Relaxed structures: Ta2Nb2AsP3

In Ta2Nb2AsP3, one Ta atom in 8 (site 2 of 2) was replaced by Ti or W. All runs used one cell of 32 atoms, in which the atoms and the lattice relaxed.

Ta2Nb2AsP3 (C2), relaxed in LDA (VASP):
{"group": "C2", "cell": {"a": 4.711, "b": 11.322, "c": 4.711, "beta": 90.16}, "sites": [["As", "2a", 0, 0.4159, 0], ["Nb", "4c", 0.2447, 0.7478, 0.2552], ["P", "2b", 0, 0.9186, 0.5], ["P", "4c", 0.248, 0.1675, 0.248], ["Ta", "2a", 0, 0.002, 0], ["Ta", "2b", 0, 0.5023, 0.5]]}

Ti substituting for Ta (site 2 of 2) in Ta2Nb2AsP3 (C2), 1 in 8, relaxed in LDA (VASP):
32
Lattice="-2.3531 -5.6557 -4.7027 -2.3531 5.6557 -4.7027 9.4232 0 -0.0055" pbc="T T T"
Ti -2.352 -0.031 -7.055
Ta 2.36 -0.024 -7.057
P 4.726 0.912 -7.066
P -0.006 0.912 -7.049
Nb -1.19 -2.809 -5.898
Nb 3.52 -2.794 -5.906
P 1.172 -1.895 -5.871
P 5.892 -1.868 -5.884
Nb 1.154 2.856 -5.901
Nb 5.863 2.854 -5.904
P -1.188 3.756 -5.868
P 3.525 3.764 -5.875
As -0.009 -4.723 -4.669
As 4.714 -4.703 -4.711
Ta 0.007 -0.03 -4.702
Ta 4.715 -0.025 -4.705
As -2.342 0.933 -4.737
As 2.359 0.953 -4.701
Ta 2.358 5.631 -4.707
Ta 7.066 5.626 -4.71
Nb 1.21 -2.802 -3.508
Nb 5.919 -2.8 -3.511
P -1.162 -1.9 -3.539
P 3.547 -1.891 -3.537
Nb -1.161 2.847 -3.508
Nb 3.553 2.862 -3.506
P 1.181 3.788 -3.528
P 5.901 3.761 -3.541
Ta 7.069 -0.027 -2.366
P 0.001 0.921 -2.352
P 4.713 0.93 -2.355
Ta 2.357 -0.027 -2.343

W substituting for Ta (site 2 of 2) in Ta2Nb2AsP3 (C2), 1 in 8, relaxed in LDA (VASP):
32
Lattice="-2.3661 -5.6422 -4.7122 -2.3661 5.6422 -4.7122 9.4113 0 0.0266" pbc="T T T"
W -2.373 -0.04 -7.065
Ta 2.333 -0.035 -7.052
P -0.042 0.908 -7.055
P 4.707 0.908 -7.048
Nb -1.221 -2.784 -5.908
Nb 3.493 -2.786 -5.899
P 1.155 -1.895 -5.864
P 5.868 -1.883 -5.868
Nb 5.84 2.843 -5.895
Nb 1.127 2.852 -5.898
P -1.206 3.751 -5.877
P 3.502 3.753 -5.866
As -0.017 -4.7 -4.683
As 4.691 -4.692 -4.693
Ta -0.008 -0.026 -4.7
Ta 4.696 -0.021 -4.695
As -2.363 0.942 -4.734
As 2.34 0.951 -4.698
Ta 2.336 5.621 -4.696
Ta 7.04 5.616 -4.691
Nb 1.191 -2.8 -3.496
Nb 5.905 -2.79 -3.493
P -1.174 -1.891 -3.54
P 3.53 -1.889 -3.525
Nb -1.159 2.858 -3.51
Nb 3.539 2.856 -3.492
P 5.877 3.747 -3.527
P 1.164 3.759 -3.523
P -0.007 0.92 -2.353
Ta 2.345 -0.028 -2.338
Ta 7.053 -0.028 -2.341
P 4.699 0.921 -2.339
